Computed properties of RuTa2NbO8 (Cmmm)

RuTa2NbO8 was modelled from RuIr2NbO8 (Cmmm; itself made from IrO2 by substitution) by replacing Ir by Ta.

Method
The geometry is from PBEsol (GPAW, 800 eV cutoff) under symmetry constraints. Single-point runs followed with r2SCAN (VASP). Values from the machine-learned potential MACE-MPA-0 and LDA (VASP) follow a separate relaxation.

Computing times, on virtual CPUs of a shared server
Method | k-points | One run
PBEsol (GPAW) | 7×7×5 | 2.1 min on 8 CPUs
LDA (VASP) | 7×7×5 | not given
r2SCAN (VASP) | 7×7×5 | not given
MACE-MPA-0 | n/a | under 1 s on 1 CPU
One run is the wall time to compute the 12-atom cell from scratch, at fixed geometry with those k-points, plus any analysis of its bands, orbitals and charges, which differs between methods.

A machine-learned potential finds that this structure, once disturbed, distorts and gains at least 28 meV per atom. The density of states is a broadened average over interpolated bands, and can be 20% or more from the value at the Fermi level itself.

Structure
The crystal is orthorhombic (Cmmm). Its primitive cell in fractional coordinates:
a, b, c = 4.846, 4.846, 5.818 Å; α, β, γ = 90°, 90°, 89.97°
O 0.2917 0.7083 0.7579
O 0.7942 0.7942 0
O 0.7083 0.2917 0.7579
O 0.2058 0.2058 0
O 0.2917 0.7083 0.2421
O 0.7959 0.7959 0.5
O 0.7083 0.2917 0.2421
O 0.2041 0.2041 0.5
Nb 0.5 0.5 0
Ru 0.5 0.5 0.5
Ta 0 0 0.743
Ta 0 0 0.257

Properties
Property | Method and value
Formation energy (eV/atom) | PBEsol gives −2.364, LDA gives −2.665
Volume per atom (Å³) | PBEsol gives 11.39, MACE-MPA-0 gives 11.83, LDA gives 11.27
Bulk modulus (GPa) | MACE-MPA-0 gives 209
Density of states within 0.4 eV of E_F (states/eV per atom) | PBEsol gives 0.23, r2SCAN gives 0.19, LDA gives 0.25

It has no band gap in PBEsol.

Stability
At 0 K, MACE-MPA-0 finds a vibration that is very soft or unstable.